SrVGeO5 (C2/c)

The starting structure is that of CaTiSiO5 (C2/c), with Ti replaced by V, Si replaced by Ge, and Ca replaced by Sr.

Method
VASP relaxed the atoms and the lattice in PBE+U, with PBE PAW potentials (O, V_pv, Ge_d, Sr_sv), a 520 eV cutoff, Gaussian smearing of 0.05 eV, U = 3.25 eV on V d and 5×5×4 k-points along the computed cell's own vectors. r2SCAN was run once at that geometry, with no U, from the same starting spins. The spins are collinear and spin–orbit coupling is left out, so no moment has an orbital part. An atom's moment is the part within a sphere round it, so the atoms' moments needn't add up to the cell's. In a test, such moments on V to Ni lay typically 0.2 to 0.4 μB from measured ordered moments. In a test, a search of spin orders like the one below ended with antiparallel spins for three in four known antiferromagnets, and with parallel ones for seven in eight ferromagnets.

Computing times, on virtual CPUs of a shared server
Method | k-points | Work | Runs | Total CPU time
PBE+U (VASP) | 5×5×4 | 1 cell of 16 atoms, relaxed | 3 | 78 min
r2SCAN (VASP) | 5×5×4 | 1 cell of 16 atoms, fixed geometry | 1 | 58 min
A total includes any relaxation, mostly from another method's geometry, and further runs for band edges, spin states, other properties or references, whose cells and meshes can differ.

The PBE+U formation energy is against the pure elements, each relaxed by the same method but with no U on V. It includes the fitted corrections of Wang et al. (2021) that the Materials Project uses: −0.687 eV for each O and −1.700 eV for each V. In a test on known compounds, such values lay typically 0.05 eV per atom from measured enthalpies, and over 0.18 in one case of ten. It doesn't show whether the crystal is stable against other compounds.

Results
Property | Method and value
Net spin moment of the 16-atom cell | PBE+U gives 2.00 μB, r2SCAN gives 2.00 μB
Formation energy | PBE+U gives −2.668 eV/atom
Volume | PBE+U gives 13.04 Å³ per atom

In PBE+U the state given has parallel spins, and a gap at the computed k-points. Its spins started with sizes of 3 μB on V. The crystal was first relaxed from a start with parallel spins, and one other pattern of signs was then tried at that geometry. The first state is the one given. The other had antiparallel spins that cancel, and lay 3 meV per atom of V above it. So small a difference leaves the true order open. The relaxation kept the symmetry of the atoms and their starting spins. Any distortions of under 0.02 Å were then averaged out.

Structure
The crystal is monoclinic (C2/c). Its 16-atom cell in POSCAR format:
SrVGeO5
1.0
3.4382 -4.5915 0.037
3.4382 4.5915 0.037
-2.9306 0 6.5769
O V Ge Sr
10 2 2 2
Direct
0.5527 0.4473 0.75
0.4473 0.5527 0.25
0.2592 0.1278 0.9144
0.8722 0.7408 0.5856
0.7408 0.8722 0.0856
0.1278 0.2592 0.4144
0.6043 0.196 0.3978
0.804 0.3957 0.1022
0.3957 0.804 0.6022
0.196 0.6043 0.8978
0.5 0.5 0.5
0.5 0.5 0
0.1876 0.8124 0.75
0.8124 0.1876 0.25
0.1694 0.8306 0.25
0.8306 0.1694 0.75

Spin moments in μB, in the same order of atoms:
PBE+U: −0.07 −0.07 0.00 0.00 0.00 0.00 0.00 0.00 0.00 0.00 1.03 1.03 0.01 0.01 0.00 0.00
r2SCAN: −0.09 −0.09 0.01 0.01 0.01 0.01 0.00 0.00 0.00 0.00 1.02 1.02 0.01 0.01 0.00 0.00